Relaxed structures: AgGaS2

Films of AgGaS2 with (100) faces were cut to different thicknesses. Each has the bulk's composition, and bare surfaces. Indices refer to the conventional cell of the ordered crystal (Pmn21). On the cubic axes of the simpler crystal in which Ga and Ag aren't told apart, (100) is of the type {110}. The in-plane lattice was held at the bulk's, and all atoms relaxed.

AgGaS2 (Pmn21), relaxed in HSE06 (VASP):
{"group": "Pmn2_1", "cell": {"a": 3.875, "b": 8.098, "c": 5.621}, "sites": [["Ag", "2a", 0, 0.1327, 0.9955], ["Ga", "2a", 0, 0.6266, 0.9705], ["S", "2a", 0, 0.3954, 0.7195], ["S", "2a", 0, 0.8591, 0.7826]]}

The (100) surface of AgGaS2 (Pmn21), 3.9 Å film, relaxed in HSE06 (VASP):
8
Lattice="8.1006 0 0 0 5.6219 0 0 0 14.9388" pbc="T T F"
S 1.242 1.684 6.072
S 5.061 1.437 6.706
Ga 3.057 2.378 7.024
Ag 7.509 2.754 7.28
Ag 0.592 5.565 7.659
Ga 5.043 5.189 7.914
S 3.039 4.248 8.233
S 6.859 4.495 8.867

The (100) surface of AgGaS2 (Pmn21), 3.9 Å film, relaxed in PBEsol (GPAW):
8
Lattice="7.9165 0 0 0 5.597 0 0 0 14.9388" pbc="T T F"
S 1.118 1.665 6.029
S 5.01 1.464 6.699
Ga 2.953 2.364 7.019
Ag 7.288 2.724 7.31
Ag 0.628 5.523 7.629
Ga 4.963 5.163 7.92
S 2.907 4.262 8.24
S 6.799 4.463 8.909

The (100) surface of AgGaS2 (Pmn21), 3.9 Å film, relaxed in r2SCAN (VASP):
8
Lattice="8.0518 0 0 0 5.6166 0 0 0 14.9388" pbc="T T F"
S 1.239 1.662 6.039
S 5.069 1.445 6.756
Ga 3.048 2.355 7.022
Ag 7.562 2.784 7.319
Ag 0.49 5.593 7.62
Ga 5.004 5.163 7.917
S 2.983 4.253 8.183
S 6.813 4.47 8.9

The (100) surface of AgGaS2 (Pmn21), 5.8 Å film, relaxed in HSE06 (VASP):
12
Lattice="8.1006 0 0 0 5.6219 0 0 0 16.8775" pbc="T T F"
S 1.148 1.563 6.099
S 4.891 1.227 6.523
Ga 2.989 2.332 6.889
Ag 7.085 2.613 6.874
Ag 0.897 0.694 8.439
S 3.108 4.062 8.439
S 7.045 4.567 8.439
Ga 5.091 5.591 8.439
Ga 2.989 2.332 9.989
Ag 7.085 2.613 10.004
S 4.891 1.227 10.355
S 1.148 1.563 10.778

The (100) surface of AgGaS2 (Pmn21), 5.8 Å film, relaxed in PBEsol (GPAW):
12
Lattice="7.9165 0 0 0 5.597 0 0 0 16.8775" pbc="T T F"
S 1.047 1.496 6.099
S 4.826 1.246 6.506
Ga 2.89 2.322 6.947
Ag 6.906 2.564 6.966
Ag 0.949 0.74 8.439
S 2.984 4.137 8.439
S 6.993 4.541 8.439
Ga 5.002 5.572 8.439
Ga 2.89 2.322 9.931
Ag 6.906 2.564 9.911
S 4.826 1.246 10.372
S 1.047 1.496 10.779

The (100) surface of AgGaS2 (Pmn21), 5.8 Å film, relaxed in r2SCAN (VASP):
12
Lattice="8.0518 0 0 0 5.6166 0 0 0 16.8775" pbc="T T F"
S 1.123 1.554 6.087
S 4.866 1.228 6.526
Ga 2.957 2.321 6.916
Ag 7.031 2.578 6.941
Ag 0.93 0.75 8.439
S 3.079 4.08 8.439
S 7.042 4.581 8.439
Ga 5.069 5.581 8.439
Ag 7.031 2.578 9.937
Ga 2.957 2.321 9.962
S 4.866 1.228 10.351
S 1.123 1.554 10.79

The (100) surface of AgGaS2 (Pmn21), 7.8 Å film, relaxed in HSE06 (VASP):
16
Lattice="8.1006 0 0 0 5.6219 0 0 0 18.8163" pbc="T T F"
S 1.137 1.653 5.971
S 4.813 1.206 6.54
Ag 7.038 2.502 6.832
Ga 2.911 2.303 6.987
Ag 0.804 0.52 8.184
Ga 5.034 5.477 8.342
S 6.975 4.44 8.395
S 3.121 4.028 8.512
S 4.98 1.217 10.304
S 1.126 1.629 10.422
Ga 3.067 2.666 10.475
Ag 7.297 3.331 10.633
Ga 5.189 5.114 11.83
Ag 1.063 5.313 11.985
S 3.288 4.017 12.276
S 6.964 4.464 12.845

The (100) surface of AgGaS2 (Pmn21), 7.8 Å film, relaxed in PBEsol (GPAW):
16
Lattice="7.9165 0 0 0 5.597 0 0 0 18.8163" pbc="T T F"
S 0.971 1.564 5.971
S 4.686 1.23 6.516
Ag 6.813 2.437 6.948
Ga 2.735 2.256 7.079
Ag 0.863 0.568 8.226
Ga 4.915 5.477 8.338
S 6.89 4.418 8.378
S 2.958 4.081 8.533
S 4.959 1.282 10.284
S 1.027 1.619 10.438
Ga 3.001 2.678 10.479
Ag 7.053 3.366 10.59
Ga 5.182 5.054 11.737
Ag 1.103 5.236 11.868
S 3.231 4.029 12.301
S 6.945 4.363 12.845

The (100) surface of AgGaS2 (Pmn21), 7.8 Å film, relaxed in r2SCAN (VASP):
16
Lattice="8.0518 0 0 0 5.6166 0 0 0 18.8163" pbc="T T F"
S 1.079 1.637 5.957
S 4.76 1.201 6.544
Ag 6.96 2.448 6.907
Ga 2.843 2.275 7.018
Ag 0.841 0.591 8.209
Ga 4.996 5.471 8.345
S 6.96 4.454 8.367
S 3.076 4.031 8.517
S 4.976 1.223 10.299
S 1.092 1.646 10.449
Ga 3.055 2.663 10.471
Ag 7.211 3.399 10.607
Ga 5.209 5.083 11.799
Ag 1.091 5.256 11.91
S 3.292 4.01 12.272
S 6.972 4.445 12.859
